Computed properties of TaNbPt3 (Cmcm)

TaNbPt3 was derived from Nb2Au3 (I4/mmm) by replacing 50% of the Nb by Ta in an ordered pattern, then replacing Au by Pt.

How was it computed?
Structure relaxed by r2SCAN in our DFT code. Relaxed separately: the hybrid HSE06 (our DFT code) and PBEsol (our DFT code).

Computing times, on virtual CPUs of a shared AMD EPYC server
Method | k-points | One run
r2SCAN (our DFT code) | 8×8×8 | 2.1 min on 1 CPU
r2SCAN (VASP) | 8×8×8 | not given
PBEsol (our DFT code) | 8×8×8 | 71 s on 1 CPU
r2SCAN-L (VASP) | 8×8×8 | not given
r2SCAN+D3(BJ) (our DFT code) | 8×8×8 | 1.7 min on 2 CPUs
HSE06 (our DFT code) | 8×8×8 | 69 s on 16 CPUs
HSE12s (our DFT code) | 8×8×8 | 91 s on 16 CPUs
One run is the wall time to compute the 10-atom cell from scratch, at fixed geometry with those k-points, plus any analysis of its bands, orbitals and charges, which differs between methods.

HSE06 tends to make a metal's bands too wide and its moments too large, so a GGA is often nearer to measurement. The density of states is a broadened average over interpolated bands, and can be 20% or more from the value at the Fermi level itself.

Where are the atoms?
The crystal is orthorhombic (Cmcm). Its primitive cell in POSCAR format:
TaNbPt3
1.0
2.8145 2.8145 0
2.8152 -2.8152 0
-1.4072 -1.4072 -10.1054
Ta Nb Pt
2 2 6
Direct
0.6018 0 0.2037
0.8982 0.5 0.7963
0.1009 0.5 0.2019
0.3991 0 0.7981
0.9999 0 0.9999
0.5001 0.5 0.0001
0.803 0 0.606
0.3028 0.5 0.6055
0.697 0.5 0.394
0.1972 0 0.3945

What does the calculation predict?
Formation energy (eV/atom): r2SCAN gives −0.664, HSE06 gives −0.737, PBEsol gives −0.637
Volume per atom (Å³): r2SCAN gives 16.01, HSE06 gives 15.86, PBEsol gives 15.73
Bulk modulus (GPa): PBEsol gives 259
Density of states at E_F (states/eV per atom): r2SCAN gives 0.57, HSE06 gives 0.46, PBEsol gives 0.60
Shear modulus (GPa): PBEsol gives 114
Debye temperature from elasticity (K): PBEsol gives 333

It has no band gap in r2SCAN, and the states at the Fermi level are mainly Pt d and Nb d. It has none in HSE06 or HSE12s either.

What is known of its stability?
At 0 K, r2SCAN finds no imaginary vibration at the zone centre.